Computed properties of WMo2ReS8 (Cm)

The starting structure is that of MoS2 (P6_3/mmc), with 1/4 of the Mo replaced by W and 1/4 of the Mo replaced by Re in one ordered arrangement.

How was it computed?
r2SCAN+D3(BJ): meta-GGA DFT (VASP), gave the structure
PBE+D3(BJ): plane-wave DFT (VASP), relaxed for itself

Computing times, on virtual CPUs of a shared server
Method | k-points | One run
r2SCAN+D3(BJ) (VASP) | 10×6×10 | not given
r2SCAN+D3(BJ) (GPAW) | 10×6×10 | 53 min on 8 CPUs
PBE+D3(BJ) (VASP) | 10×6×10 | not given
One run is the wall time to compute the 12-atom cell from scratch, at fixed geometry with those k-points, plus any analysis of its bands, orbitals and charges, which differs between methods.

The density of states is a broadened average over interpolated bands, and can be 20% or more from the value at the Fermi level itself. The formation energy's elemental references include the S8 molecule.

Where are the atoms?
data_WMo2ReS8
_symmetry_space_group_name_H-M 'Cm'
_symmetry_Int_Tables_number 8
_cell_length_a 25.226
_cell_length_b 3.164
_cell_length_c 5.503
_cell_angle_alpha 90
_cell_angle_beta 102.57
_cell_angle_gamma 90
loop_
_atom_site_label
_atom_site_fract_x
_atom_site_fract_y
_atom_site_fract_z
S1 0.8117 0 0.4777
S2 0.19 0 0.5227
S3 0.9383 0 0.6046
S4 0.06 0 0.3931
S5 0.3118 0 0.9793
S6 0.6856 0 0.0191
S7 0.4382 0 0.1049
S8 0.5644 0 0.8982
Mo1 0.625 0 0.3098
Mo2 0.3749 0 0.7074
W1 0.875 0 0.2098
Re1 0.125 0 0.7734

What does the calculation predict?
Method | Formation energy (eV/atom) | Volume per atom (Å³) | Density of states within 0.4 eV of E_F (states/eV per atom)
r2SCAN+D3(BJ) | −0.876 | 17.86 | 0.23
PBE+D3(BJ) | −0.840 | 17.22 | 0.24

It has no band gap in r2SCAN+D3(BJ), and the states at the Fermi level are mainly Re d and Mo d.